Relaxed structures from a DFT study of interstitial C in MoSi2 (P6222)

They can include metastable forms and reference structures, such as a clean host or a free molecule. Learned potentials proposed many of the starting structures, and made any amorphous part.

A periodic cell (CMo24Si48, charge +2), relaxed in r2SCAN:
73
Lattice="0 -7.9397 -6.5772 0 -7.9397 6.5772 -9.1679 0 -6.5772" pbc="T T T"
C -6.88 -7.94 -11.45
Si -8.313 -8.639 -10.729
Si -8 -4.622 -8.807
Mo -8.039 -9.958 -8.735
Si -5.725 -8.63 -8.708
Si -8.031 -7.25 -8.707
Mo -5.716 -5.927 -8.736
Si -6.857 -13.197 -6.664
Si -6.897 -2.684 -6.664
Mo -9.159 -11.952 -6.569
Si -6.858 -10.633 -6.587
Si -4.577 -9.25 -6.592
Mo -2.306 -7.951 -6.602
Mo -6.875 -7.94 -6.573
Si -4.57 -6.647 -6.593
Si -6.893 -5.249 -6.588
Mo -7.973 -13.983 -4.43
Si -5.733 -12.586 -4.428
Si -7.988 -11.278 -4.418
Si -3.428 -11.266 -4.42
Mo -5.721 -9.938 -4.421
Mo -1.16 -9.94 -4.434
Si -8.039 -8.6 -4.43
Si -3.458 -8.59 -4.414
Si -5.714 -7.28 -4.431
Si -1.167 -7.262 -4.442
Mo -3.432 -5.955 -4.422
Mo -8.032 -5.942 -4.42
Si -5.766 -4.601 -4.417
Si -1.18 -4.616 -4.41
Si -8.022 -3.295 -4.43
Si -3.405 -3.324 -4.413
Mo -5.785 -1.898 -4.437
Si -5.443 -15.179 -4.159
Mo -8.033 -9.94 -2.267
Si -5.644 -8.589 -2.298
Si -8.112 -7.296 -2.298
Mo -5.724 -5.943 -2.267
Si -3.441 -15.231 -2.204
Mo -1.172 -13.899 -2.237
Si -3.417 -12.549 -2.202
Si -5.747 -11.256 -2.23
Si -1.172 -11.275 -2.203
Mo -3.416 -9.924 -2.237
Si -1.15 -8.592 -2.203
Si -3.454 -7.279 -2.227
Mo -1.132 -5.96 -2.242
Si -8.011 -4.628 -2.23
Si -3.422 -4.617 -2.234
Si -5.756 -3.32 -2.231
Si -1.167 -3.326 -2.235
Mo -3.456 -1.984 -2.242
Mo -6.875 -7.942 -0.28
Si -0.017 -14.618 -0.07
Si -4.566 -9.204 -0.07
Si -4.581 -6.652 -0.062
Si -2.3 -5.271 -0.055
Si -2.284 -2.67 -0.056
Si -0.001 -1.291 -0.062
Si -2.301 -13.211 -0.03
Mo -4.593 -11.87 0.008
Si -2.283 -10.61 -0.03
Si -0.014 -9.233 -0.016
Mo -2.278 -7.93 -0.023
Si -0.006 -6.632 -0.013
Mo -4.572 -3.968 -0.04
Mo -0.013 -3.974 -0.039
Si -3.419 -8.618 2.137
Mo -3.427 -5.941 2.144
Mo -1.153 -9.926 2.154
Si -1.127 -7.292 2.162
Si -1.157 -4.614 2.159
Si -1.134 -8.606 4.351

A periodic cell (CMo24Si48, charge +4), relaxed in r2SCAN:
73
Lattice="0 -7.9397 -6.5772 0 -7.9397 6.5772 -9.1679 0 -6.5772" pbc="T T T"
Si -8.038 -8.607 -10.962
Mo -8.03 -9.934 -8.753
Si -5.715 -8.66 -8.652
Si -8.053 -7.302 -8.741
Mo -5.73 -5.957 -8.674
Si -7.995 -4.614 -8.744
Si -6.97 -13.209 -6.819
Mo -9.144 -11.939 -6.568
Si -6.867 -10.635 -6.572
Si -4.571 -9.257 -6.553
Mo -6.881 -7.953 -6.553
Mo -2.274 -7.947 -6.57
Si -9.167 -6.632 -6.579
Si -4.559 -6.649 -6.556
Si -6.896 -5.26 -6.556
Mo -4.575 -3.955 -6.552
Si -6.882 -2.654 -6.556
C -5.764 -13.92 -5.468
Mo -7.925 -13.925 -4.367
Si -7.993 -11.265 -4.379
Si -3.422 -11.242 -4.393
Mo -5.715 -9.966 -4.399
Mo -1.147 -9.924 -4.393
Si -8.046 -8.596 -4.385
Si -3.44 -8.613 -4.403
Si -5.708 -7.3 -4.413
Si -1.107 -7.291 -4.387
Mo -8.037 -5.952 -4.401
Mo -3.425 -5.954 -4.402
Si -5.752 -4.61 -4.412
Si -1.16 -4.619 -4.387
Si -8.021 -3.295 -4.407
Si -3.414 -3.313 -4.386
Mo -5.748 -1.94 -4.398
Si -5.772 -15.314 -4.128
Si -5.686 -12.48 -4.14
Si -3.408 -7.312 -2.297
Mo -5.731 -5.955 -2.288
Si -8.059 -4.596 -2.298
Si -3.468 -15.237 -2.17
Mo -1.168 -13.898 -2.217
Si -3.414 -12.55 -2.166
Si -1.18 -11.253 -2.189
Mo -8.005 -9.912 -2.19
Mo -3.436 -9.918 -2.177
Si -5.697 -8.577 -2.219
Si -1.118 -8.599 -2.187
Si -8.066 -7.291 -2.217
Mo -1.133 -5.953 -2.216
Si -3.4 -4.619 -2.218
Si -5.769 -3.334 -2.222
Si -1.162 -3.32 -2.203
Mo -3.458 -1.998 -2.189
Si -5.749 -11.195 -2.081
Si -4.483 -6.633 -0.236
Si -0.007 -14.56 -0.004
Si -2.29 -13.215 -0.001
Si -2.284 -10.618 0.009
Si -4.59 -9.213 0.003
Si -0.005 -9.232 0.008
Mo -2.309 -7.91 0.009
Mo -6.846 -7.831 -0.016
Si -2.282 -5.285 -0.004
Mo -4.61 -4.069 -0.021
Mo -0.012 -3.961 0.003
Si -2.28 -2.684 -0.013
Si -0.007 -1.286 -0.011
Mo -1.147 -9.924 2.185
Si -3.466 -8.585 2.198
Si -1.132 -7.291 2.188
Mo -3.539 -5.925 2.202
Si -1.186 -4.618 2.191
Si -1.134 -8.594 4.377

A periodic cell (CMo24Si48), relaxed in r2SCAN:
73
Lattice="0 -7.9397 -6.5772 0 -7.9397 6.5772 -9.1679 0 -6.5772" pbc="T T T"
Si -8.044 -8.601 -10.922
Mo -8.096 -5.925 -10.691
Si -5.717 -8.581 -8.753
Mo -8.034 -9.954 -8.74
Si -8.103 -7.324 -8.69
Mo -5.719 -5.952 -8.732
Si -7.995 -4.553 -8.675
Si -6.78 -12.971 -6.829
Mo -4.578 -11.891 -6.564
Si -4.576 -9.239 -6.581
Mo -2.271 -7.951 -6.575
Mo -6.877 -7.935 -6.561
Si -4.549 -6.649 -6.579
Si -6.877 -5.282 -6.56
Mo -4.574 -3.967 -6.556
Si -6.868 -2.693 -6.593
Si -9.161 -1.313 -6.566
Si -9.086 -14.585 -6.532
Mo -9.142 -11.948 -6.54
Si -6.872 -10.555 -6.539
C -7.065 -14.344 -5.728
Si -5.801 -15.211 -4.388
Si -7.982 -11.28 -4.367
Si -3.412 -11.269 -4.382
Mo -5.704 -9.907 -4.386
Mo -1.15 -9.946 -4.378
Si -8.044 -8.6 -4.382
Si -3.437 -8.603 -4.389
Si -5.698 -7.297 -4.41
Si -1.127 -7.298 -4.371
Mo -8.029 -5.956 -4.391
Mo -3.421 -5.965 -4.404
Si -5.754 -4.604 -4.394
Si -8.012 -3.305 -4.394
Si -3.416 -3.323 -4.377
Mo -5.761 -1.949 -4.385
Si -5.747 -12.529 -4.329
Si -1.189 -4.614 -4.333
Si -5.653 -8.61 -2.257
Mo -5.69 -5.955 -2.265
Si -8.048 -4.63 -2.253
Si -3.47 -15.236 -2.2
Mo -1.15 -13.914 -2.196
Si -3.421 -12.59 -2.187
Si -5.739 -11.25 -2.179
Si -1.169 -11.279 -2.174
Mo -8.053 -9.951 -2.229
Mo -3.405 -9.952 -2.201
Si -1.13 -8.613 -2.188
Si -8.052 -7.31 -2.226
Si -3.436 -7.297 -2.21
Si -3.419 -4.628 -2.192
Si -5.749 -3.295 -2.211
Si -1.169 -3.316 -2.185
Mo -3.456 -1.987 -2.196
Mo -1.2 -5.965 -2.145
Mo -6.805 -8.105 -0.174
Si -4.559 -6.667 -0.056
Si -2.278 -13.222 0.008
Si -2.279 -10.628 0.011
Si -4.561 -9.28 -0.026
Si -0.016 -9.238 0.016
Mo -2.292 -7.962 0.009
Si -0.014 -6.642 0.023
Si -2.314 -5.264 0.012
Mo -0.007 -3.97 0.029
Si -2.279 -2.664 -0.005
Mo -1.165 -9.928 2.183
Si -3.48 -8.598 2.181
Si -1.151 -7.307 2.197
Mo -3.481 -5.974 2.168
Si -1.18 -4.637 2.204
Si -1.123 -8.606 4.393

A periodic cell (CMo24Si48, charge -2), relaxed in r2SCAN:
73
Lattice="0 -7.9397 -6.5772 0 -7.9397 6.5772 -9.1679 0 -6.5772" pbc="T T T"
Si -8.022 -8.555 -10.966
Mo -8.015 -9.931 -8.749
Si -5.707 -8.607 -8.702
Si -8.062 -7.289 -8.734
Mo -5.699 -5.937 -8.718
Si -8.021 -4.571 -8.724
Si -6.843 -13.126 -6.762
Si -9.125 -14.587 -6.568
Mo -9.122 -11.94 -6.584
Mo -4.564 -11.867 -6.556
Si -4.564 -9.23 -6.557
Mo -6.862 -7.929 -6.562
Mo -2.278 -7.934 -6.576
Si -9.157 -6.638 -6.57
Si -4.548 -6.632 -6.569
Si -6.877 -5.246 -6.567
Mo -9.158 -3.955 -6.558
Si -6.84 -2.645 -6.635
Si -9.159 -1.301 -6.587
Si -6.848 -10.588 -6.546
C -6.544 -14.359 -5.483
Si -5.782 -12.659 -4.422
Si -7.97 -11.281 -4.381
Si -3.413 -11.248 -4.38
Mo -5.704 -9.88 -4.383
Mo -1.131 -9.918 -4.386
Si -8.032 -8.595 -4.386
Si -3.43 -8.572 -4.367
Si -5.693 -7.289 -4.398
Si -1.131 -7.265 -4.37
Mo -8.01 -5.942 -4.4
Mo -3.42 -5.948 -4.404
Si -5.736 -4.592 -4.399
Si -7.989 -3.276 -4.409
Si -3.403 -3.315 -4.382
Mo -5.735 -1.928 -4.376
Si -1.151 -4.615 -4.346
Si -5.61 -15.235 -4.218
Mo -8.125 -13.817 -4.193
Si -8.022 -4.608 -2.264
Si -3.446 -15.221 -2.191
Mo -1.139 -13.9 -2.208
Si -3.402 -12.558 -2.191
Si -5.746 -11.271 -2.23
Si -1.158 -11.255 -2.182
Mo -8.07 -9.958 -2.244
Mo -3.403 -9.935 -2.206
Si -5.656 -8.613 -2.241
Si -1.117 -8.595 -2.196
Si -8.058 -7.303 -2.227
Si -3.446 -7.267 -2.154
Mo -5.692 -5.931 -2.25
Si -3.409 -4.624 -2.178
Si -5.738 -3.304 -2.203
Si -1.17 -3.313 -2.19
Mo -3.442 -1.964 -2.203
Mo -1.208 -5.962 -2.127
Mo -6.838 -8.063 -0.202
Si -2.271 -13.208 0.004
Mo -4.572 -11.883 0.015
Si -2.274 -10.607 0.001
Si -4.569 -9.209 -0.019
Si -0.001 -9.232 0
Mo -2.247 -7.962 0.012
Si -4.649 -6.628 0.03
Si -2.303 -5.265 0.015
Si -2.276 -2.659 -0.001
Mo -1.146 -9.927 2.176
Si -3.421 -8.597 2.163
Si -1.115 -7.292 2.188
Mo -3.398 -5.949 2.185
Si -1.156 -4.607 2.192
Si -1.12 -8.594 4.383

A periodic cell (CMo24Si48, charge -1, atomic moments summing to 0.8 μB), relaxed in r2SCAN:
73
Lattice="0 -7.9397 -6.5772 0 -7.9397 6.5772 -9.1679 0 -6.5772" pbc="T T T"
Si -8.044 -8.598 -10.92
Mo -8.128 -5.906 -10.685
Si -5.715 -8.573 -8.758
Mo -8.032 -9.95 -8.741
Si -8.103 -7.31 -8.691
Mo -5.715 -5.951 -8.738
Si -7.995 -4.554 -8.675
Si -6.783 -12.978 -6.816
Mo -4.58 -11.891 -6.559
Si -4.576 -9.238 -6.585
Mo -2.274 -7.951 -6.575
Mo -6.877 -7.935 -6.562
Si -4.551 -6.649 -6.582
Si -6.877 -5.281 -6.56
Mo -4.572 -3.969 -6.557
Si -6.856 -2.691 -6.595
Si -9.162 -1.304 -6.566
Si -9.04 -14.576 -6.511
Mo -9.145 -11.938 -6.541
Si -6.874 -10.555 -6.54
C -7.049 -14.352 -5.726
Si -5.817 -15.196 -4.41
Si -7.988 -11.278 -4.366
Si -3.415 -11.269 -4.385
Mo -5.707 -9.901 -4.39
Mo -1.151 -9.946 -4.381
Si -8.044 -8.599 -4.38
Si -3.438 -8.599 -4.391
Si -5.698 -7.296 -4.412
Si -1.134 -7.296 -4.376
Mo -8.027 -5.955 -4.39
Mo -3.425 -5.964 -4.408
Si -5.752 -4.602 -4.389
Si -8.009 -3.303 -4.395
Si -3.419 -3.321 -4.378
Mo -5.76 -1.952 -4.368
Si -5.763 -12.534 -4.337
Si -1.188 -4.614 -4.33
Si -5.641 -8.62 -2.263
Mo -5.686 -5.957 -2.265
Si -8.044 -4.627 -2.25
Si -3.469 -15.234 -2.203
Mo -1.144 -13.914 -2.197
Si -3.42 -12.591 -2.191
Si -5.74 -11.252 -2.188
Si -1.168 -11.279 -2.172
Mo -8.054 -9.953 -2.229
Mo -3.403 -9.954 -2.211
Si -1.13 -8.616 -2.186
Si -8.049 -7.311 -2.218
Si -3.433 -7.293 -2.203
Si -3.421 -4.631 -2.188
Si -5.747 -3.296 -2.207
Si -1.171 -3.317 -2.181
Mo -3.454 -1.987 -2.198
Mo -1.216 -5.971 -2.14
Mo -6.795 -8.133 -0.193
Si -2.27 -13.224 0.008
Si -2.283 -10.627 0.011
Si -4.57 -9.288 -0.029
Si -0.016 -9.242 0.016
Mo -2.286 -7.969 0.017
Si -4.572 -6.687 -0.049
Si -0.017 -6.643 0.025
Si -2.321 -5.27 0.013
Mo -0.006 -3.974 0.033
Si -2.278 -2.665 -0.006
Mo -1.166 -9.926 2.187
Si -3.48 -8.598 2.177
Si -1.149 -7.307 2.2
Mo -3.482 -5.973 2.163
Si -1.182 -4.636 2.204
Si -1.121 -8.603 4.395

A periodic cell (CMo24Si48, charge +1, atomic moments summing to 0.8 μB), relaxed in r2SCAN:
73
Lattice="0 -7.9397 -6.5772 0 -7.9397 6.5772 -9.1679 0 -6.5772" pbc="T T T"
Si -8.085 -8.589 -10.934
Mo -8.045 -5.96 -10.709
Mo -8.044 -9.951 -8.772
Si -5.733 -8.593 -8.771
Si -8.101 -7.345 -8.698
Mo -5.731 -5.954 -8.732
Si -7.985 -4.583 -8.697
Si -6.731 -12.995 -6.845
Mo -9.146 -11.962 -6.564
Mo -4.586 -11.902 -6.575
Si -6.892 -10.565 -6.555
Si -4.609 -9.249 -6.583
Mo -6.891 -7.954 -6.571
Mo -2.319 -7.968 -6.576
Si -4.579 -6.648 -6.58
Si -6.889 -5.28 -6.569
Mo -4.585 -3.973 -6.569
Si -6.874 -2.682 -6.587
C -8.026 -13.91 -6.116
Si -5.781 -12.57 -4.368
Si -7.992 -11.276 -4.357
Si -3.452 -11.264 -4.371
Mo -1.184 -9.952 -4.383
Mo -5.729 -9.916 -4.383
Si -8.059 -8.619 -4.403
Si -3.458 -8.605 -4.37
Si -5.714 -7.309 -4.414
Si -1.132 -7.298 -4.37
Mo -8.041 -5.963 -4.427
Mo -3.444 -5.97 -4.399
Si -5.762 -4.611 -4.408
Si -8.021 -3.311 -4.404
Si -3.433 -3.333 -4.394
Mo -5.756 -1.968 -4.409
Si -5.725 -15.216 -4.35
Si -1.193 -4.652 -4.345
Mo -1.192 -13.914 -2.264
Si -8.026 -7.304 -2.288
Mo -5.721 -5.958 -2.269
Si -8.058 -4.627 -2.286
Si -3.491 -15.241 -2.209
Si -3.437 -12.58 -2.189
Si -5.756 -11.259 -2.194
Si -1.195 -11.275 -2.188
Mo -8.041 -9.923 -2.197
Mo -3.456 -9.936 -2.181
Si -5.719 -8.6 -2.189
Si -1.158 -8.613 -2.194
Si -3.477 -7.293 -2.19
Mo -1.186 -5.978 -2.154
Si -3.424 -4.63 -2.208
Si -5.765 -3.297 -2.23
Si -1.182 -3.338 -2.193
Mo -3.458 -1.997 -2.209
Si -0.172 -14.808 -0.259
Si -2.295 -13.228 0.002
Si -2.298 -10.634 0
Si -4.609 -9.24 -0.001
Si -0.034 -9.249 -0.011
Mo -2.321 -7.958 0.007
Mo -6.92 -7.923 -0.001
Si -0.02 -6.651 0.01
Si -4.612 -6.645 0.001
Si -2.33 -5.282 -0.003
Mo -0.015 -3.976 0.007
Si -2.297 -2.682 -0.006
Si -0.013 -1.365 0.022
Mo -1.16 -9.958 2.166
Si -3.481 -8.597 2.184
Si -1.151 -7.319 2.17
Mo -3.469 -5.958 2.179
Si -1.198 -4.621 2.166
Si -1.149 -8.635 4.351

A periodic cell (CMo24Si48, charge +3, atomic moments summing to 0.9 μB), relaxed in r2SCAN:
73
Lattice="0 -7.9397 -6.5772 0 -7.9397 6.5772 -9.1679 0 -6.5772" pbc="T T T"
Si -8.041 -8.606 -10.958
Mo -8.034 -9.934 -8.752
Si -5.712 -8.656 -8.655
Si -8.058 -7.301 -8.742
Mo -5.732 -5.958 -8.668
Si -7.996 -4.617 -8.746
Si -6.947 -13.202 -6.813
Si -9.167 -14.566 -6.583
Mo -9.14 -11.944 -6.567
Si -6.866 -10.637 -6.574
Si -4.568 -9.264 -6.56
Mo -6.88 -7.958 -6.551
Mo -2.277 -7.947 -6.571
Si -4.556 -6.652 -6.556
Si -6.898 -5.254 -6.555
Mo -4.575 -3.949 -6.551
Si -6.885 -2.64 -6.559
C -5.775 -13.932 -5.468
Mo -7.948 -13.924 -4.36
Si -7.995 -11.268 -4.382
Si -3.421 -11.25 -4.397
Mo -5.714 -9.975 -4.4
Mo -1.146 -9.923 -4.392
Si -8.05 -8.595 -4.383
Si -3.439 -8.615 -4.403
Si -5.706 -7.303 -4.415
Si -1.11 -7.293 -4.386
Mo -3.421 -5.955 -4.405
Mo -8.041 -5.949 -4.406
Si -5.753 -4.604 -4.412
Si -1.152 -4.626 -4.385
Si -8.023 -3.295 -4.405
Si -3.41 -3.312 -4.385
Mo -5.751 -1.938 -4.392
Si -5.762 -15.306 -4.129
Si -5.688 -12.498 -4.146
Si -3.411 -7.309 -2.291
Mo -5.733 -5.957 -2.293
Si -8.057 -4.6 -2.294
Si -3.464 -15.233 -2.172
Mo -1.158 -13.897 -2.211
Si -3.411 -12.55 -2.165
Si -1.178 -11.252 -2.183
Mo -8.01 -9.919 -2.202
Mo -3.433 -9.917 -2.177
Si -5.703 -8.582 -2.223
Si -1.121 -8.599 -2.179
Si -8.061 -7.289 -2.216
Mo -1.14 -5.954 -2.209
Si -3.399 -4.621 -2.219
Si -5.763 -3.331 -2.221
Si -1.165 -3.32 -2.204
Mo -3.447 -1.989 -2.199
Si -5.752 -11.2 -2.087
Si -4.503 -6.625 -0.23
Si -2.288 -13.214 -0.001
Si -2.284 -10.614 0.009
Si -4.593 -9.214 0.002
Si -0.006 -9.234 0.009
Mo -6.86 -7.867 -0.017
Mo -2.319 -7.907 0.014
Si -0.001 -6.634 -0.001
Si -2.294 -5.274 0
Mo -4.597 -4.02 -0.039
Mo -0.005 -3.959 0
Si -2.282 -2.679 -0.015
Si -0.005 -1.291 -0.015
Mo -1.147 -9.923 2.183
Si -3.467 -8.581 2.198
Si -1.135 -7.286 2.191
Mo -3.514 -5.938 2.217
Si -1.183 -4.618 2.191
Si -1.13 -8.592 4.376

A periodic cell (CMo24Si48), relaxed in r2SCAN:
73
Lattice="0 -7.9397 -6.5772 0 -7.9397 6.5772 -9.1679 0 -6.5772" pbc="T T T"
Si -8.081 -8.545 -11.01
Mo -8.146 -9.916 -8.818
Si -5.725 -8.571 -8.768
Si -8.035 -7.27 -8.802
Mo -5.753 -5.944 -8.767
Si -7.997 -4.613 -8.778
Mo -2.306 -7.888 -6.661
Si -9.153 -1.217 -6.686
Si -6.902 -13.197 -6.591
Mo -4.614 -11.906 -6.596
Si -6.878 -10.592 -6.589
Si -4.59 -9.222 -6.584
Mo -6.898 -7.941 -6.591
Si -9.163 -6.612 -6.571
Si -4.592 -6.628 -6.573
Si -6.897 -5.263 -6.583
Si -6.898 -2.666 -6.583
Si -9.164 -9.267 -6.492
Mo -4.615 -3.992 -6.517
Mo -1.126 -9.916 -4.706
Si -5.754 -15.207 -4.391
Mo -8.029 -13.866 -4.392
Si -5.744 -12.54 -4.383
Si -8 -11.247 -4.369
Si -3.422 -11.222 -4.402
Mo -5.728 -9.916 -4.415
Si -8.034 -8.569 -4.373
Si -3.394 -8.634 -4.386
Si -5.71 -7.301 -4.386
Si -1.16 -7.318 -4.413
Mo -8.03 -5.959 -4.395
Mo -3.458 -5.972 -4.373
Si -5.783 -4.629 -4.375
Si -1.193 -4.638 -4.386
Si -8.028 -3.349 -4.449
Si -3.45 -3.345 -4.352
Mo -5.79 -1.973 -4.358
C -1.273 -9.859 -2.698
Si -3.502 -15.215 -2.198
Mo -1.159 -13.865 -2.234
Si -3.5 -12.556 -2.201
Si -5.755 -11.231 -2.181
Mo -8.019 -9.909 -2.207
Si -5.723 -8.61 -2.182
Si -8.053 -7.268 -2.198
Si -3.485 -7.322 -2.191
Mo -5.756 -5.953 -2.196
Mo -1.184 -5.955 -2.213
Si -8.05 -4.605 -2.21
Si -3.445 -4.636 -2.188
Si -5.797 -3.327 -2.2
Si -1.189 -3.319 -2.214
Mo -3.469 -1.988 -2.216
Mo -3.513 -9.936 -2.023
Si -1.315 -11.447 -1.944
Si -1.054 -8.338 -1.9
Mo -0.013 -4.006 -0.057
Si -2.325 -2.716 -0.097
Si -0.013 -14.548 0.003
Si -2.342 -13.235 0.01
Si -4.644 -9.225 0.044
Mo -6.894 -7.91 -0.006
Si -4.603 -6.621 -0.002
Si -2.325 -5.274 0.017
Mo -0.006 -11.91 0.056
Si -2.335 -10.595 0.117
Mo -2.335 -7.907 0.099
Mo -1.157 -9.923 2.22
Si -3.508 -8.577 2.227
Si -1.131 -7.27 2.194
Mo -3.493 -5.943 2.203
Si -1.203 -4.578 2.164
Si -1.145 -8.574 4.357

A periodic cell (CMo24Si48), relaxed in r2SCAN:
73
Lattice="0 -7.9397 -6.5772 0 -7.9397 6.5772 -9.1679 0 -6.5772" pbc="T T T"
Si -8.029 -8.596 -11.015
Si -8.139 -7.277 -8.887
Mo -5.54 -6.04 -8.891
Mo -8.012 -9.899 -8.801
Si -5.671 -8.615 -8.837
Si -8.106 -4.704 -8.771
C -7.235 -6.079 -7.791
Si -9.161 -14.584 -6.599
Si -6.879 -13.199 -6.608
Mo -9.164 -11.903 -6.601
Si -6.871 -10.567 -6.592
Si -4.586 -9.245 -6.602
Mo -6.817 -7.906 -6.621
Mo -2.278 -7.943 -6.587
Si -4.525 -6.62 -6.59
Mo -4.594 -3.995 -6.578
Si -6.871 -2.656 -6.621
Si -6.912 -5.103 -6.334
Si -5.674 -15.256 -4.434
Mo -8.029 -13.892 -4.45
Si -5.74 -12.569 -4.424
Si -7.997 -11.275 -4.407
Si -3.418 -11.272 -4.403
Mo -5.732 -9.928 -4.395
Mo -1.159 -9.904 -4.382
Si -8.018 -8.605 -4.397
Si -3.46 -8.6 -4.403
Si -5.717 -7.282 -4.41
Si -1.14 -7.291 -4.406
Mo -8.03 -5.964 -4.352
Mo -3.443 -5.958 -4.398
Si -1.162 -4.619 -4.407
Si -8.016 -3.306 -4.387
Si -3.403 -3.314 -4.413
Mo -5.724 -2.002 -4.42
Si -5.682 -4.604 -4.308
Si -3.391 -15.248 -2.226
Mo -1.141 -13.906 -2.214
Si -3.404 -12.596 -2.235
Si -5.742 -11.295 -2.219
Si -1.173 -11.265 -2.214
Mo -8.015 -9.953 -2.212
Mo -3.454 -9.947 -2.212
Si -5.71 -8.606 -2.216
Si -1.149 -8.602 -2.204
Si -8.048 -7.315 -2.195
Si -3.482 -7.311 -2.21
Mo -5.733 -5.958 -2.196
Mo -1.201 -5.96 -2.213
Si -7.998 -4.605 -2.202
Si -3.429 -4.622 -2.208
Si -5.761 -3.297 -2.181
Si -1.187 -3.32 -2.191
Mo -3.429 -1.991 -2.218
Si -2.29 -13.21 -0.025
Si -2.277 -10.617 -0.032
Si -4.588 -9.253 -0.029
Si -0.003 -9.22 -0.035
Mo -2.292 -7.976 -0.028
Mo -6.879 -7.946 -0.02
Si -4.573 -6.657 -0.026
Si -0.037 -6.599 0.019
Si -2.311 -5.241 -0.027
Mo -4.585 -3.955 -0.015
Mo -0.058 -3.916 0.039
Si -2.291 -2.651 0
Si -0.012 -1.309 -0.018
Mo -3.389 -5.965 2.098
Mo -1.129 -9.937 2.166
Si -3.438 -8.603 2.157
Si -1.135 -7.303 2.175
Si -1.185 -4.622 2.19
Si -1.108 -8.61 4.367

A periodic cell (CMo24Si48, atomic moments summing to 1.7 μB), relaxed in r2SCAN:
73
Lattice="0 -7.9397 -6.5772 0 -7.9397 6.5772 -9.1679 0 -6.5772" pbc="T T T"
Si -8.082 -8.578 -10.992
Si -5.741 -8.589 -8.761
Si -8.019 -7.271 -8.793
Mo -5.757 -5.949 -8.763
Si -8.002 -4.617 -8.778
Mo -8.069 -9.908 -8.7
Si -9.157 -1.227 -6.685
Si -6.901 -13.204 -6.585
Mo -4.616 -11.914 -6.592
Si -6.871 -10.598 -6.566
Si -4.601 -9.229 -6.582
Mo -6.894 -7.924 -6.552
Mo -2.318 -7.89 -6.647
Si -9.163 -6.605 -6.568
Si -4.6 -6.632 -6.577
Si -6.904 -5.262 -6.578
Mo -4.612 -3.975 -6.552
Si -6.905 -2.669 -6.582
Si -9.166 -9.258 -6.471
Mo -1.166 -9.92 -4.729
Si -5.76 -15.219 -4.387
Mo -8.023 -13.875 -4.388
Si -5.747 -12.554 -4.385
Si -7.999 -11.253 -4.363
Si -3.425 -11.254 -4.418
Mo -5.726 -9.92 -4.384
Si -8.046 -8.557 -4.361
Si -3.434 -8.595 -4.413
Si -5.715 -7.285 -4.383
Si -1.149 -7.327 -4.415
Mo -3.469 -5.955 -4.386
Mo -8.039 -5.938 -4.385
Si -5.79 -4.612 -4.382
Si -1.198 -4.632 -4.385
Si -8.071 -3.303 -4.416
Si -3.461 -3.337 -4.364
Mo -5.783 -1.976 -4.385
C -1.207 -9.893 -2.701
Si -3.51 -15.218 -2.199
Mo -1.158 -13.871 -2.226
Si -3.482 -12.556 -2.212
Si -5.77 -11.25 -2.184
Mo -8.03 -9.908 -2.212
Si -5.719 -8.586 -2.189
Si -8.061 -7.264 -2.193
Si -3.472 -7.309 -2.2
Mo -1.184 -5.964 -2.227
Mo -5.756 -5.949 -2.198
Si -8.035 -4.593 -2.201
Si -3.449 -4.633 -2.194
Si -5.794 -3.308 -2.193
Si -1.192 -3.321 -2.218
Mo -3.482 -1.988 -2.213
Mo -3.454 -9.927 -2.112
Si -1.282 -11.46 -1.936
Si -1.031 -8.358 -1.904
Mo -0.02 -4.006 -0.071
Si -2.345 -2.726 -0.108
Si -0.014 -14.554 0.011
Si -2.345 -13.229 0.004
Si -4.637 -9.231 0.016
Mo -6.89 -7.916 -0.012
Si -4.604 -6.628 -0.008
Si -2.326 -5.28 0.012
Mo -0.007 -11.916 0.074
Si -2.336 -10.585 0.1
Mo -2.335 -7.911 0.082
Mo -1.17 -9.916 2.222
Si -3.51 -8.579 2.218
Si -1.14 -7.262 2.194
Mo -3.488 -5.954 2.194
Si -1.188 -4.568 2.164
Si -1.153 -8.574 4.361

A periodic cell (CMo24Si48, charge -2), relaxed in r2SCAN:
73
Lattice="0 -7.9397 -6.5772 0 -7.9397 6.5772 -9.1679 0 -6.5772" pbc="T T T"
Si -8.065 -8.527 -10.919
Mo -8.02 -9.893 -8.771
Si -5.7 -8.561 -8.762
Si -8.053 -7.244 -8.764
Mo -5.715 -5.956 -8.779
Si -7.994 -4.565 -8.761
Si -9.164 -14.506 -6.563
Mo -4.582 -11.886 -6.593
Si -6.876 -10.589 -6.591
Si -4.574 -9.21 -6.594
Mo -6.87 -7.912 -6.587
Mo -2.289 -7.898 -6.573
Si -4.556 -6.612 -6.609
Si -6.875 -5.267 -6.607
Mo -9.136 -3.911 -6.558
Si -9.153 -1.227 -6.576
Si -6.888 -13.168 -6.539
Si -6.827 -2.73 -6.489
Si -5.724 -7.22 -4.462
Si -5.747 -12.539 -4.39
Si -8.04 -11.252 -4.411
Si -3.418 -11.229 -4.399
Mo -5.71 -9.907 -4.448
Mo -1.148 -9.882 -4.384
Si -8.053 -8.555 -4.408
Si -3.444 -8.56 -4.388
Si -1.144 -7.24 -4.38
Mo -8.018 -5.915 -4.409
Mo -3.45 -5.932 -4.39
Si -5.736 -4.592 -4.378
Si -1.166 -4.576 -4.379
Si -8.016 -3.275 -4.351
Si -3.428 -3.284 -4.399
Mo -5.709 -1.969 -4.352
Si -5.676 -15.171 -4.331
Mo -8.098 -13.792 -4.315
Si -5.615 -8.55 -2.405
Mo -8.077 -9.961 -2.337
Si -3.441 -15.217 -2.219
Mo -1.144 -13.862 -2.208
Si -3.4 -12.542 -2.202
Si -5.748 -11.267 -2.248
Si -1.173 -11.229 -2.201
Mo -3.409 -9.907 -2.207
Si -1.131 -8.55 -2.185
Si -8.039 -7.262 -2.166
Si -3.451 -7.249 -2.159
Mo -5.742 -5.97 -2.214
Mo -1.165 -5.915 -2.179
Si -7.999 -4.605 -2.187
Si -3.405 -4.591 -2.2
Si -5.754 -3.306 -2.187
Si -1.144 -3.273 -2.217
Mo -3.426 -1.951 -2.189
C -6.496 -9.297 -1.039
Si -4.771 -9.243 -0.084
Si -2.293 -13.18 -0.001
Mo -4.58 -11.92 -0.024
Mo -0.008 -11.873 -0.02
Si -2.308 -10.57 -0.02
Si -0.011 -9.2 -0.011
Mo -2.259 -7.88 0.01
Si -4.58 -6.644 0.011
Si -0.007 -6.611 0
Si -2.3 -5.239 -0.01
Si -2.261 -2.635 -0.016
Mo -6.897 -7.704 0.235
Mo -1.193 -9.881 2.135
Si -3.46 -8.581 2.139
Si -1.132 -7.255 2.193
Mo -3.419 -5.911 2.189
Si -1.155 -4.584 2.179
Si -1.116 -8.57 4.376
